Relaxed structures: TaNb2CN2

In TaNb2CN2, every Nb atom was replaced by Mo or W. Each began in the structure of TaNb2CN2, and the atoms and the lattice relaxed within its symmetry.

TaNb2CN2 (P-6m2), relaxed in rVV10 (VASP):
{"group": "P-6m2", "cell": {"a": 3.013, "c": 8.71}, "sites": [["C", "1a", 0, 0, 0], ["N", "2g", 0, 0, 0.3375], ["Nb", "2h", "1/3", "2/3", 0.1642], ["Ta", "1d", "1/3", "2/3", 0.5]]}

TaMo2CN2 (P-6m2), relaxed in rVV10 (VASP):
{"group": "P-6m2", "cell": {"a": 2.946, "c": 8.613}, "sites": [["C", "1a", 0, 0, 0], ["Mo", "2h", "1/3", "2/3", 0.1635], ["N", "2g", 0, 0, 0.3311], ["Ta", "1d", "1/3", "2/3", 0.5]]}

TaW2CN2 (P-6m2), relaxed in rVV10 (VASP):
{"group": "P-6m2", "cell": {"a": 2.948, "c": 8.675}, "sites": [["C", "1a", 0, 0, 0], ["N", "2g", 0, 0, 0.3301], ["Ta", "1d", "1/3", "2/3", 0.5], ["W", "2h", "1/3", "2/3", 0.1633]]}

TaW2CN2 (P-6m2), relaxed in r2SCAN (our DFT code):
{"group": "P-6m2", "cell": {"a": 2.908, "c": 8.547}, "sites": [["C", "1a", 0, 0, 0], ["N", "2g", 0, 0, 0.3297], ["Ta", "1d", "1/3", "2/3", 0.5], ["W", "2h", "1/3", "2/3", 0.1638]]}

TaW2CN2 (P-6m2), held on the lattice of TaNb2CN2, relaxed in PBEsol (our DFT code):
{"group": "P-6m2", "cell": {"a": 2.962, "c": 8.56}, "sites": [["C", "1a", 0, 0, 0], ["N", "2g", 0, 0, 0.3301], ["Ta", "1d", "1/3", "2/3", 0.5], ["W", "2h", "1/3", "2/3", 0.1639]]}

TaW2CN2 (P-6m2), held on the lattice of TaNb2CN2, relaxed in rVV10 (VASP):
{"group": "P-6m2", "cell": {"a": 3.013, "c": 8.71}, "sites": [["C", "1a", 0, 0, 0], ["N", "2g", 0, 0, 0.3305], ["Ta", "1d", "1/3", "2/3", 0.5], ["W", "2h", "1/3", "2/3", 0.163]]}

TaW2CN2 (P-6m2), held on the lattice of TaNb2CN2, relaxed in r2SCAN (our DFT code):
{"group": "P-6m2", "cell": {"a": 2.981, "c": 8.607}, "sites": [["C", "1a", 0, 0, 0], ["N", "2g", 0, 0, 0.3301], ["Ta", "1d", "1/3", "2/3", 0.5], ["W", "2h", "1/3", "2/3", 0.1634]]}
